Ta3V8Au (P3m1)

The starting structure is a calculated one from the Alexandria database (agm003587999).

Structure relaxed by r2SCAN in our DFT code. Relaxed separately: PBEsol (our DFT code), the machine-learned potential SevenNet-0 and the hybrid HSE06 (our DFT code).

Computing times, on virtual CPUs of a shared AMD EPYC server
Method | k-points | One run
r2SCAN (our DFT code) | 7×7×4 | 73 s on 1 CPU
r2SCAN (VASP) | 7×7×4 | not given
PBEsol (our DFT code) | 7×7×4 | 44 s on 1 CPU
OFR2 (VASP) | 7×7×4 | not given
r2SCAN+rVV10 (our DFT code) | 7×7×4 | 68 s on 2 CPUs
HSE06 (our DFT code) | 7×7×4 | 69 s on 8 CPUs
HSE12 (our DFT code) | 7×7×4 | 67 s on 8 CPUs
SevenNet-0 | n/a | under 1 s on 1 CPU
One run is the wall time to compute the 12-atom cell from scratch, at fixed geometry with those k-points, plus any analysis of its bands, orbitals and charges, which differs between methods.

HSE06 tends to make a metal's bands too wide and its moments too large, so a GGA is often nearer to measurement. The density of states is a broadened average over interpolated bands, and can be 20% or more from the value at the Fermi level itself.

{"space_group": "P3m1 (No. 156)", "abc_angstrom": [5.025, 5.025, 8.108], "angles": [90, 90, 120], "sites": [["V", "1b", 0.3333, 0.6667, 0.4388], ["V", "1b", 0.3333, 0.6667, 0.938], ["V", "3d", 0.5001, 0.0002, 0.1833], ["V", "3d", 0.1627, 0.3254, 0.6863], ["Ta", "1a", 0, 0, 0.9997], ["Ta", "1a", 0, 0, 0.3731], ["Ta", "1c", 0.6667, 0.3333, 0.4957], ["Au", "1c", 0.6667, 0.3333, 0.8737]]}

Method | Formation energy (eV/atom) | Bulk modulus (GPa) | Density of states within 0.4 eV of E_F (states/eV per atom) | Shear modulus (GPa)
r2SCAN | −0.051 | n/a | 0.95 | n/a
PBEsol | −0.051 | 205 | 1.02 | 74
SevenNet-0 | −0.080 | 193 | n/a | 42
HSE06 | −0.083 | 209 | 0.67 | 69

At 0 K, PBEsol finds no imaginary vibration at the zone centre.